Relaxed structures: SrLaIr

In SrLaIr, one Ir atom in 8 was replaced by Pt or Au. All runs used one cell of 24 atoms, in which the atoms and the lattice relaxed.

SrLaIr (P21/m), relaxed in r2SCAN:
{"group": "P2_1/m", "cell": {"a": 5.565, "b": 4.666, "c": 7.66, "beta": 104.87}, "sites": [["Ir", "2e", 0.3012, 0.25, 0.188], ["La", "2e", 0.2354, 0.75, 0.9459], ["Sr", "2e", 0.2499, 0.75, 0.4338]]}

SrLaIr (P21/m), relaxed in PBEsol:
{"group": "P2_1/m", "cell": {"a": 5.542, "b": 4.578, "c": 7.581, "beta": 105.89}, "sites": [["Ir", "2e", 0.3071, 0.25, 0.1869], ["La", "2e", 0.2345, 0.75, 0.9446], ["Sr", "2e", 0.2471, 0.75, 0.4332]]}

SrLaIr (P21/m), relaxed in HSE06:
{"group": "P2_1/m", "cell": {"a": 5.643, "b": 4.624, "c": 7.704, "beta": 105.48}, "sites": [["Ir", "2e", 0.3043, 0.25, 0.1866], ["La", "2e", 0.2341, 0.75, 0.9459], ["Sr", "2e", 0.2485, 0.75, 0.4316]]}

Pt substituting for Ir in SrLaIr (P21/m), 1 in 8, relaxed in r2SCAN:
24
Lattice="0 -9.3048 0 3.5007 -4.6524 7.4487 -7.7381 0 7.3687" pbc="T T T"
Sr 0.43 -10.468 3.196
Sr 0.505 -5.815 3.198
Sr -2.597 -8.134 4.217
Sr -2.597 -3.497 4.217
Ir -3.43 -10.468 6.035
Ir -3.428 -5.815 6.032
Pt 2.185 -5.815 5.966
Ir 2.174 -10.468 6.061
La -0.707 -10.468 7.013
La -6.291 -5.815 6.962
La -6.247 -1.163 7.01
La -0.719 -5.815 7.058
La -3.55 -8.132 7.816
La -3.55 -3.499 7.816
La 2.055 -12.726 7.852
La 2.055 -8.21 7.852
Ir -6.45 -8.149 8.747
Ir -6.45 -3.482 8.747
Ir -0.794 -8.134 8.806
Ir -0.794 -3.497 8.806
Sr -1.59 -10.468 10.609
Sr -1.62 -5.815 10.654
Sr -4.72 -8.193 11.57
Sr -4.72 -3.438 11.57

Pt substituting for Ir in SrLaIr (P21/m), 1 in 8, relaxed in PBEsol:
24
Lattice="0 -9.1532 0 3.429 -4.5766 7.3138 -7.7235 0 7.3029" pbc="T T T"
Sr 0.4 -10.297 3.139
Sr 0.463 -5.721 3.142
Sr -2.59 -8.004 4.173
Sr -2.59 -3.438 4.173
Pt 2.107 -5.721 5.879
Ir -3.469 -10.297 5.969
Ir 2.095 -10.297 5.955
Ir -3.466 -5.721 5.964
La -0.742 -10.297 6.899
La -6.29 -5.721 6.882
La -0.755 -5.721 6.937
La -6.249 -1.144 6.92
La 1.995 -12.525 7.733
La 1.995 -8.07 7.733
La -3.569 -8 7.731
La -3.569 -3.441 7.731
Ir -6.425 -8.014 8.648
Ir -6.425 -3.427 8.648
Ir -0.812 -8.003 8.671
Ir -0.812 -3.439 8.671
Sr -1.66 -10.297 10.455
Sr -1.687 -5.721 10.493
Sr -4.739 -8.056 11.427
Sr -4.739 -3.386 11.427

Pt substituting for Ir in SrLaIr (P21/m), 1 in 8, relaxed in HSE06:
24
Lattice="0 -9.2382 0 3.5282 -4.6191 7.4729 -7.8306 0 7.4077" pbc="T T T"
Sr 0.423 -10.393 3.189
Sr 0.504 -5.774 3.197
Sr -2.628 -8.075 4.254
Sr -2.628 -3.472 4.254
Pt 2.186 -5.774 5.997
Ir -3.487 -10.393 6.074
Ir 2.18 -10.393 6.088
Ir -3.48 -5.774 6.073
La -0.731 -10.393 7.039
La -6.371 -5.774 6.997
La -6.331 -1.155 7.039
La -0.741 -5.774 7.083
La 2.073 -12.626 7.884
La 2.073 -8.16 7.884
La -3.591 -8.076 7.855
La -3.591 -3.472 7.855
Ir -6.522 -8.09 8.781
Ir -0.803 -8.078 8.832
Ir -6.522 -3.458 8.781
Ir -0.803 -3.469 8.832
Sr -1.624 -10.393 10.638
Sr -1.654 -5.774 10.681
Sr -4.78 -8.14 11.631
Sr -4.78 -3.408 11.631

Au substituting for Ir in SrLaIr (P21/m), 1 in 8, relaxed in r2SCAN:
24
Lattice="0 -9.3339 0 3.508 -4.667 7.5055 -7.7635 0 7.4299" pbc="T T T"
Sr 0.352 -10.501 3.149
Sr 0.54 -5.834 3.156
Sr -2.609 -8.146 4.312
Sr -2.609 -3.522 4.312
Au 2.179 -5.834 5.933
Ir -3.439 -10.501 6.121
Ir 2.143 -10.501 6.126
Ir -3.452 -5.834 6.127
La -0.735 -10.501 7.047
La -6.292 -5.834 6.983
La -6.204 -1.167 7.074
La -0.758 -5.834 7.154
La 2.046 -12.697 7.949
La 2.046 -8.304 7.949
La -3.56 -8.152 7.921
La -3.56 -3.515 7.921
Ir -6.471 -8.178 8.784
Ir -6.471 -3.489 8.784
Ir -0.783 -8.154 8.873
Ir -0.783 -3.513 8.873
Sr -1.531 -10.501 10.654
Sr -1.614 -5.834 10.758
Sr -4.749 -8.31 11.632
Sr -4.749 -3.357 11.632

Au substituting for Ir in SrLaIr (P21/m), 1 in 8, relaxed in PBEsol:
24
Lattice="0 -9.1785 0 3.4359 -4.5893 7.3577 -7.7536 0 7.3535" pbc="T T T"
Sr 0.329 -10.326 3.106
Sr 0.486 -5.737 3.108
Sr -2.602 -8.015 4.246
Sr -2.602 -3.458 4.246
Au 2.105 -5.737 5.841
Ir -3.478 -10.326 6.039
Ir 2.071 -10.326 6.001
Ir -3.487 -5.737 6.039
La -0.768 -10.326 6.933
La -6.302 -5.737 6.904
La -0.795 -5.737 7.024
La -6.217 -1.147 6.984
La 1.987 -12.495 7.81
La 1.987 -8.157 7.81
La -3.581 -8.017 7.81
La -3.581 -3.457 7.81
Ir -6.457 -8.039 8.68
Ir -0.807 -8.022 8.727
Ir -0.807 -3.452 8.727
Ir -6.457 -3.434 8.68
Sr -1.616 -10.326 10.497
Sr -1.689 -5.737 10.582
Sr -4.766 -8.162 11.465
Sr -4.766 -3.311 11.465

Au substituting for Ir in SrLaIr (P21/m), 1 in 8, relaxed in HSE06:
24
Lattice="0 -9.2719 0 3.5493 -4.636 7.5696 -7.8161 0 7.4752" pbc="T T T"
Sr 0.351 -10.431 3.14
Sr 0.558 -5.795 3.16
Sr -2.628 -8.092 4.375
Sr -2.628 -3.498 4.375
Au 2.191 -5.795 5.991
Ir -3.469 -10.431 6.184
Ir 2.173 -10.431 6.192
Ir -3.475 -5.795 6.191
La -6.334 -5.795 7.019
La -0.734 -10.431 7.09
La -6.253 -1.159 7.097
La -0.761 -5.795 7.196
La 2.082 -12.601 8.029
La 2.082 -8.261 8.029
La -3.574 -8.102 7.994
La -3.574 -3.488 7.994
Ir -6.506 -8.124 8.828
Ir -6.506 -3.466 8.828
Ir -0.769 -8.104 8.924
Ir -0.769 -3.486 8.924
Sr -1.52 -10.431 10.709
Sr -1.608 -5.795 10.81
Sr -4.766 -8.27 11.729
Sr -4.766 -3.32 11.729
